Relaxed structures: TaNb2Ge6

Films of TaNb2Ge6 with (001) faces were cut to different thicknesses. Each has the bulk's composition, and bare surfaces. Indices refer to the conventional cell of the ordered crystal (C222). On the hexagonal axes of the simpler crystal in which Nb and Ta aren't told apart, (001) is of the type {0001}. The in-plane lattice was held at the bulk's, and all atoms relaxed.

The (001) surface of TaNb2Ge6 (C222), 6.7 Å film, relaxed in r2SCAN:
9
Lattice="4.9767 -0.0001 0 -2.4871 4.3094 0 0 0 17.5018" pbc="T T F"
Ge 0.112 1.348 6.365
Ge 2.378 2.961 6.365
Nb 2.488 0 6.627
Ta 0 0 8.751
Ge 2.562 1.479 8.751
Ge -0.072 2.831 8.751
Nb 1.245 2.155 10.875
Ge 3.753 0.578 11.137
Ge -1.264 3.732 11.137

The (001) surface of TaNb2Ge6 (C222), 6.7 Å film, relaxed in PBEsol:
9
Lattice="4.9412 -0.0006 0 -2.4698 4.2793 0 0 0 17.5018" pbc="T T F"
Ge 0.05 1.398 6.4
Ge 2.422 2.88 6.4
Nb 2.471 0 6.618
Ta 0 0 8.751
Ge 2.526 1.458 8.751
Ge -0.055 2.821 8.751
Nb 1.236 2.139 10.884
Ge 3.706 0.656 11.102
Ge -1.234 3.623 11.102

The (001) surface of TaNb2Ge6 (C222), 13.5 Å film, relaxed in r2SCAN:
18
Lattice="4.9767 -0.0001 0 -2.4871 4.3094 0 0 0 24.2474" pbc="T T F"
Ge 0.07 1.309 6.32
Ge 2.419 3 6.32
Nb 2.488 0 6.599
Ge 2.529 1.501 8.679
Ge -0.04 2.808 8.679
Ta 0 0 8.791
Ge 3.71 0.743 10.993
Nb 1.245 2.155 10.983
Ge -1.22 3.566 10.993
Nb 2.488 0 13.264
Ge -0.01 1.469 13.255
Ge 2.499 2.841 13.255
Ta 0 0 15.457
Ge 2.565 1.439 15.569
Ge -0.076 2.871 15.569
Nb 1.245 2.155 17.648
Ge 3.808 0.594 17.927
Ge -1.319 3.715 17.927

The (001) surface of TaNb2Ge6 (C222), 13.5 Å film, relaxed in PBEsol:
18
Lattice="4.9412 -0.0006 0 -2.4698 4.2793 0 0 0 24.2474" pbc="T T F"
Ge 0.048 1.347 6.359
Ge 2.423 2.931 6.359
Nb 2.471 0 6.603
Ge 2.503 1.482 8.695
Ge -0.032 2.797 8.695
Ta 0 0 8.79
Ge 3.686 0.732 10.996
Nb 1.236 2.139 10.988
Ge -1.214 3.547 10.996
Nb 2.471 0 13.26
Ge -0.006 1.454 13.251
Ge 2.478 2.825 13.251
Ta 0 0 15.458
Ge 2.535 1.426 15.552
Ge -0.064 2.852 15.552
Nb 1.236 2.139 17.644
Ge 3.75 0.632 17.889
Ge -1.279 3.647 17.889

The (001) surface of TaNb2Ge6 (C222), 20.2 Å film, relaxed in r2SCAN:
27
Lattice="4.9767 -0.0001 0 -2.4871 4.3094 0 0 0 30.993" pbc="T T F"
Ge 0.066 1.295 6.298
Ge 2.424 3.014 6.298
Nb 2.488 0 6.599
Ge 2.526 1.511 8.663
Ge -0.037 2.798 8.663
Ta 0 0 8.784
Ge 3.698 0.744 10.97
Nb 1.245 2.155 10.982
Ge -1.208 3.565 10.97
Ge -0.025 1.446 13.227
Ge 2.515 2.864 13.227
Nb 2.488 0 13.256
Ta 0 0 15.496
Ge 2.521 1.455 15.496
Ge -0.032 2.854 15.496
Nb 1.245 2.155 17.737
Ge 3.738 0.745 17.766
Ge -1.248 3.565 17.766
Nb 2.488 0 20.011
Ge -0.005 1.48 20.023
Ge 2.494 2.83 20.023
Ta 0 0 22.209
Ge 2.573 1.432 22.33
Ge -0.083 2.878 22.33
Nb 1.245 2.155 24.394
Ge 3.822 0.591 24.695
Ge -1.333 3.719 24.695

The (001) surface of TaNb2Ge6 (C222), 20.2 Å film, relaxed in PBEsol:
27
Lattice="4.9412 -0.0006 0 -2.4698 4.2793 0 0 0 30.993" pbc="T T F"
Ge 0.047 1.335 6.345
Ge 2.424 2.944 6.345
Nb 2.471 0 6.605
Ge 2.501 1.489 8.686
Ge -0.03 2.79 8.686
Ta 0 0 8.791
Ge 3.675 0.733 10.982
Nb 1.236 2.139 10.99
Ge -1.204 3.546 10.982
Ge -0.02 1.434 13.232
Ge 2.491 2.844 13.232
Nb 2.471 0 13.259
Ta 0 0 15.496
Ge 2.497 1.441 15.496
Ge -0.025 2.838 15.496
Nb 1.236 2.139 17.734
Ge 3.709 0.734 17.761
Ge -1.238 3.545 17.761
Nb 2.471 0 20.003
Ge -0.002 1.463 20.011
Ge 2.473 2.816 20.011
Ta 0 0 22.202
Ge 2.541 1.421 22.307
Ge -0.069 2.858 22.307
Nb 1.236 2.139 24.388
Ge 3.762 0.627 24.648
Ge -1.29 3.652 24.648
